Relaxed structures: Sr5SnSe6

Films of Sr5SnSe6 with (010) faces were cut to different thicknesses. Each has the bulk's composition, and bare surfaces. Indices refer to the conventional cell of the ordered crystal (C2/m). On the cubic axes of the simpler crystal in which Sr and Sn aren't told apart, (010) is of the type {110}. The in-plane lattice was held at the bulk's, and all atoms relaxed.

Sr5SnSe6 (C2/m), relaxed in PBEsol (GPAW):
{"group": "C2/m", "cell": {"a": 7.562, "b": 13.098, "c": 7.561, "beta": 109.46}, "sites": [["Se", "4i", 0.2473, 0.5, 0.2526], ["Se", "8j", 0.2474, 0.3352, 0.7479], ["Sn", "2d", 0, 0.5, 0.5], ["Sr", "2a", 0, 0, 0], ["Sr", "4g", 0, 0.3341, 0], ["Sr", "4h", 0, 0.1669, 0.5]]}

The (010) surface of Sr5SnSe6 (C2/m), 6.5 Å film, relaxed in r2SCAN (VASP):
12
Lattice="7.6508 0.0001 0 -2.5499 7.215 0 0 0 17.3714" pbc="T T F"
Se 5.085 1.781 6.499
Se 0.016 5.434 6.499
Sr 0 0 6.619
Sr 2.55 3.608 6.619
Sn 3.825 0 8.686
Se 1.3 1.786 8.686
Sr -1.275 3.607 8.686
Se 3.801 5.429 8.686
Sr 0 0 10.752
Sr 2.55 3.608 10.753
Se 5.085 1.781 10.872
Se 0.016 5.434 10.872

The (010) surface of Sr5SnSe6 (C2/m), 6.5 Å film, relaxed in PBEsol (GPAW):
12
Lattice="7.5613 0.0001 0 -2.5201 7.1302 0 0 0 17.3714" pbc="T T F"
Se 5.022 1.756 6.523
Se 0.019 5.374 6.523
Sr 0 0 6.637
Sr 2.521 3.565 6.636
Sn 3.781 0 8.686
Se 1.294 1.759 8.686
Sr -1.26 3.565 8.686
Se 3.747 5.371 8.686
Sr 0 0 10.735
Sr 2.521 3.565 10.735
Se 5.022 1.756 10.849
Se 0.019 5.374 10.849

The (010) surface of Sr5SnSe6 (C2/m), 13.1 Å film, relaxed in r2SCAN (VASP):
24
Lattice="7.6508 0.0001 0 -2.5499 7.215 0 0 0 23.9207" pbc="T T F"
Se 5.057 1.74 6.403
Se 0.044 5.475 6.403
Sr 0 0 6.603
Sr 2.55 3.608 6.604
Sn 3.825 0 8.298
Se 1.294 1.796 8.566
Sr -1.275 3.607 8.609
Se 3.807 5.419 8.566
Sr 0 0 10.889
Se 5.121 1.852 10.858
Se -0.02 5.363 10.858
Sr 2.55 3.608 10.962
Sr 3.825 0 12.958
Sr -1.275 3.607 13.032
Se 1.255 1.756 13.062
Se 3.846 5.459 13.062
Sr 0 0 15.312
Se 5.082 1.811 15.355
Se 0.019 5.404 15.355
Sn 2.55 3.608 15.623
Sr 3.825 0 17.317
Sr -1.275 3.607 17.317
Se 1.319 1.868 17.518
Se 3.782 5.347 17.518

The (010) surface of Sr5SnSe6 (C2/m), 13.1 Å film, relaxed in PBEsol (GPAW):
24
Lattice="7.5613 0.0001 0 -2.5201 7.1302 0 0 0 23.9207" pbc="T T F"
Se 5 1.722 6.48
Se 0.041 5.408 6.48
Sr 0 0 6.672
Sr 2.521 3.565 6.67
Sn 3.781 0 8.403
Se 1.289 1.769 8.629
Sr -1.26 3.565 8.634
Se 3.753 5.362 8.629
Sr 0 0 10.91
Se 5.053 1.815 10.856
Se -0.012 5.316 10.856
Sr 2.521 3.565 10.965
Sr 3.781 0 12.955
Sr -1.26 3.565 13.01
Se 1.248 1.751 13.065
Se 3.793 5.38 13.065
Sr 0 0 15.287
Se 5.013 1.796 15.291
Se 0.029 5.334 15.291
Sn 2.521 3.565 15.517
Sr -1.26 3.565 17.249
Sr 3.781 0 17.251
Se 1.301 1.843 17.441
Se 3.74 5.288 17.441

The (010) surface of Sr5SnSe6 (C2/m), 19.6 Å film, relaxed in r2SCAN (VASP):
36
Lattice="7.6508 0.0001 0 -2.5499 7.215 0 0 0 30.47" pbc="T T F"
Se 5.057 1.742 6.376
Se 0.044 5.473 6.376
Sr 0 0 6.569
Sr 2.55 3.608 6.572
Sn 3.825 0 8.289
Se 1.292 1.791 8.54
Se 3.809 5.424 8.54
Sr -1.275 3.607 8.581
Se 5.13 1.839 10.815
Se -0.029 5.376 10.815
Sr 0 0 10.855
Sr 2.55 3.608 10.873
Sr 3.825 0 12.984
Se 1.29 1.813 13.044
Sr -1.275 3.607 13.043
Se 3.811 5.402 13.044
Sr 0 0 15.235
Se 5.066 1.807 15.235
Sn 2.55 3.608 15.235
Se 0.035 5.408 15.235
Se 1.29 1.813 17.426
Sr -1.275 3.607 17.427
Se 3.811 5.402 17.426
Sr 3.825 0 17.486
Sr 0 0 19.615
Sr 2.55 3.608 19.597
Se 5.13 1.839 19.655
Se -0.029 5.376 19.655
Se 1.292 1.791 21.93
Sr -1.275 3.607 21.889
Se 3.809 5.424 21.93
Sn 3.825 0 22.181
Sr 0 0 23.901
Sr 2.55 3.608 23.898
Se 5.057 1.742 24.094
Se 0.044 5.473 24.094

The (010) surface of Sr5SnSe6 (C2/m), 19.6 Å film, relaxed in PBEsol (GPAW):
36
Lattice="7.5613 0.0001 0 -2.5201 7.1302 0 0 0 30.47" pbc="T T F"
Se 5 1.725 6.483
Se 0.041 5.405 6.483
Sr 0 0 6.663
Sr 2.521 3.565 6.667
Sn 3.781 0 8.42
Se 1.286 1.763 8.63
Sr -1.26 3.565 8.641
Se 3.755 5.367 8.63
Sr 0 0 10.904
Se 5.061 1.805 10.852
Sr 2.521 3.565 10.917
Se -0.019 5.325 10.852
Sr 3.781 0 13.013
Se 1.276 1.796 13.073
Sr -1.26 3.565 13.06
Se 3.765 5.334 13.073
Sr 0 0 15.235
Se 5.005 1.79 15.235
Sn 2.521 3.565 15.235
Se 0.036 5.34 15.235
Se 1.276 1.796 17.397
Sr -1.26 3.565 17.41
Se 3.765 5.334 17.397
Sr 3.781 0 17.457
Sr 0 0 19.566
Se 5.061 1.805 19.618
Sr 2.521 3.565 19.553
Se -0.019 5.325 19.618
Se 1.286 1.763 21.84
Sr -1.26 3.565 21.829
Se 3.755 5.367 21.84
Sn 3.781 0 22.05
Sr 0 0 23.807
Sr 2.521 3.565 23.803
Se 5 1.725 23.987
Se 0.041 5.405 23.987
